Relaxed structures: Al2PSb

Hydrostatic pressure was applied to Al2PSb. The atoms and the lattice relaxed at each pressure.

Al2PSb (R3m), at 6 GPa, relaxed in r2SCAN (our DFT code):
{"group": "R3m", "cell": {"a": 4.008, "c": 19.803}, "sites": [["Al", "3a", 0, 0, 0.5078], ["Al", "3a", 0, 0, 0.9913], ["P", "3a", 0, 0, 0.8739], ["Sb", "3a", 0, 0, 0.377]]}

Al2PSb (R3m), at 6 GPa, relaxed in PBEsol (our DFT code):
{"group": "R3m", "cell": {"a": 3.994, "c": 19.728}, "sites": [["Al", "3a", 0, 0, 0.5081], ["Al", "3a", 0, 0, 0.9911], ["P", "3a", 0, 0, 0.8735], ["Sb", "3a", 0, 0, 0.3773]]}

Al2PSb (R3m), at 8 GPa, relaxed in r2SCAN (our DFT code):
{"group": "R3m", "cell": {"a": 3.979, "c": 19.675}, "sites": [["Al", "3a", 0, 0, 0.508], ["Al", "3a", 0, 0, 0.9911], ["P", "3a", 0, 0, 0.8737], ["Sb", "3a", 0, 0, 0.3772]]}

Al2PSb (R3m), at 8 GPa, relaxed in LDA (Quantum ESPRESSO):
{"group": "R3m", "cell": {"a": 3.939, "c": 19.469}, "sites": [["Al", "3a", 0, 0, 0.5082], ["Al", "3a", 0, 0, 0.991], ["P", "3a", 0, 0, 0.8734], ["Sb", "3a", 0, 0, 0.3774]]}
